Relaxed structures: LiTbCu2P2

In LiTbCu2P2, one Li atom in 4 was replaced by Mg, Cd or Au. All runs used one cell of 24 atoms, in which the atoms and the lattice relaxed.

LiTbCu2P2 (C2/m), spin-polarized, relaxed in PBEsol:
{"group": "C2/m", "cell": {"a": 6.81, "b": 3.932, "c": 6.472, "beta": 90.02}, "sites": [["Cu", "4i", 0.1666, 0.5, 0.1619], ["Li", "2a", 0, 0, 0], ["P", "4i", 0.1668, 0.5, 0.7631], ["Tb", "2c", 0, 0, 0.5]]}

Mg substituting for Li in LiTbCu2P2 (C2/m), 1 in 4, spin-polarized, relaxed in PBEsol:
{"group": "C2/m", "cell": {"a": 13.267, "b": 7.883, "c": 9.515, "beta": 134.17}, "sites": [["Cu", "4i", 0.072, 0, 0.3363], ["Cu", "4i", 0.0863, 0.5, 0.3336], ["Cu", "8j", 0.1776, 0.2525, 0.1688], ["Li", "2b", 0, 0.5, 0], ["Li", "4f", 0.25, 0.25, 0.5], ["Mg", "2a", 0, 0, 0], ["P", "4i", 0.2123, 0.5, 0.6651], ["P", "4i", 0.2141, 0, 0.6664], ["P", "8j", 0.0356, 0.2511, 0.8327], ["Tb", "4h", 0, 0.2522, 0.5], ["Tb", "4i", 0.2476, 0.5, 0.9984]]}

Cd substituting for Li in LiTbCu2P2 (C2/m), 1 in 4, spin-polarized, relaxed in PBEsol:
{"group": "C2/m", "cell": {"a": 13.501, "b": 7.89, "c": 9.599, "beta": 134.63}, "sites": [["Cd", "2a", 0, 0, 0], ["Cu", "4i", 0.0652, 0, 0.3343], ["Cu", "4i", 0.0839, 0.5, 0.3334], ["Cu", "8j", 0.1839, 0.2507, 0.1679], ["Li", "2b", 0, 0.5, 0], ["Li", "4f", 0.25, 0.25, 0.5], ["P", "4i", 0.2055, 0.5, 0.6614], ["P", "4i", 0.217, 0, 0.6663], ["P", "8j", 0.0392, 0.2536, 0.8308], ["Tb", "4h", 0, 0.2505, 0.5], ["Tb", "4i", 0.2477, 0.5, 0.9995]]}
